Crystal record: Ba2AgCuSb2 (P-6m2)

This crystal was built from Ba2PtCuSb2 (P-6m2) by replacing Pt by Ag.

We optimised the atoms and lattice with plane-wave PBEsol in our DFT code, keeping the symmetry. For comparison we relaxed it with the hybrid HSE06 (our DFT code), r2SCAN (our DFT code) and mBEEF (VASP).

Computing times, on virtual CPUs of a shared AMD EPYC server
Method | k-points | One run
PBEsol (our DFT code) | 10×10×4 | 53 s on 1 CPU
r2SCAN (our DFT code) | 10×10×4 | 93 s on 1 CPU
mBEEF (VASP) | 10×10×4 | not given
HSE06 (our DFT code) | 10×10×4 | 51 s on 8 CPUs
One run is the wall time to compute the 6-atom cell from scratch, at fixed geometry with those k-points, plus any analysis of its bands, orbitals and charges, which differs between methods.

Spin-orbit coupling is left out of the properties listed below, though the crystal holds Sb. mBEEF is a meta-GGA that was fitted to molecules, solids and adsorption together.

Property | PBEsol | HSE06 | r2SCAN | mBEEF
Band gap (eV) | 0.00 | 0.46 | 0.18 | n/a
Formation energy (eV/atom) | −0.734 | −0.888 | −0.870 | −0.873
Volume per atom (Å³) | 29.31 | 30.79 | 30.67 | 30.63
Bulk modulus (GPa) | 48 | 43 | n/a | n/a
Harmonic-mean electron mass (m_e) | n/a | 0.273 | n/a | n/a
Harmonic-mean hole mass (m_e) | n/a | 0.12 | n/a | n/a
Shear modulus (GPa) | 29 | 30 | n/a | n/a
Debye temperature from elasticity (K) | 228 | 230 | n/a | n/a
Highest TO phonon at Γ (cm⁻¹) | 173 | 161 | n/a | n/a

It has no band gap in PBEsol.

At 0 K, PBEsol finds no imaginary vibration at the zone centre.

The crystal is hexagonal (P-6m2). Its primitive cell in JSON:
{"lattice_angstrom": [[4.682, 0.0, 0.0], [-2.341, 4.0547, 0.0], [0.0, 0.0, 9.2623]], "species": ["Cu", "Sb", "Sb", "Ba", "Ba", "Ag"], "fractional": [[0.6667, 0.3333, 0.5], [0.3333, 0.6667, 0.5], [0.6667, 0.3333, 0.0], [0.0, 0.0, 0.2524], [0.0, 0.0, 0.7476], [0.3333, 0.6667, 0.0]]}